Trigonal Re4Se3Te5 from first principles

This crystal was modelled from W4Se3Te5 (P3m1; itself made from WTe2 by substitution) by replacing W by Re.

VASP relaxed the cell in rev-vdW-DF2, with PBE PAW potentials (Se, Te, Re), a 450 eV cutoff, Gaussian smearing of 0.1 eV. That geometry also served for LDA (Quantum ESPRESSO).

Computing times, on virtual CPUs of a shared server
Method | k-points | One run
rev-vdW-DF2 (VASP) | 12×12×1 | not given
LDA (Quantum ESPRESSO) | 12×12×1 | 6.2 min on 8 CPUs
One run is the wall time to compute the 12-atom cell from scratch, at fixed geometry with those k-points, plus any analysis of its bands, orbitals and charges, which differs between methods.

A machine-learned potential finds that this structure, once disturbed, distorts and gains at least 95 meV per atom. The density of states is a broadened average over interpolated bands, and can be 20% or more from the value at the Fermi level itself. The spins were started parallel, and another order may lie lower.

data_Re4Se3Te5
_symmetry_space_group_name_H-M 'P3m1'
_symmetry_Int_Tables_number 156
_cell_length_a 3.553
_cell_length_b 3.553
_cell_length_c 26.096
_cell_angle_alpha 90
_cell_angle_beta 90
_cell_angle_gamma 120
loop_
_atom_site_label
_atom_site_fract_x
_atom_site_fract_y
_atom_site_fract_z
Se1 0.3333 0.6667 0.4404
Se2 0.3333 0.6667 0.9329
Se3 0.6667 0.3333 0.6866
Te1 0.6667 0.3333 0.0547
Te2 0.6667 0.3333 0.1891
Te3 0.3333 0.6667 0.3157
Te4 0.6667 0.3333 0.5622
Te5 0.3333 0.6667 0.8083
Re1 0.3333 0.6667 0.1217
Re2 0.6667 0.3333 0.3833
Re3 0.3333 0.6667 0.6295
Re4 0.6667 0.3333 0.8756

In rev-vdW-DF2 it is unstable against its elements.

Formation energy (eV/atom): rev-vdW-DF2 gives 0.126
Spin moment per atom (μB): rev-vdW-DF2 gives 0.06, LDA gives 0.00
Volume per atom (Å³): rev-vdW-DF2 gives 23.77
Density of states within 0.4 eV of E_F (states/eV per atom): rev-vdW-DF2 gives 0.84, LDA gives 0.88

It has no band gap in rev-vdW-DF2, and the states at the Fermi level are mainly Re d. Local-orbital PBE in the program CP2K disagrees on the spin moment per atom, giving 0.22 μB.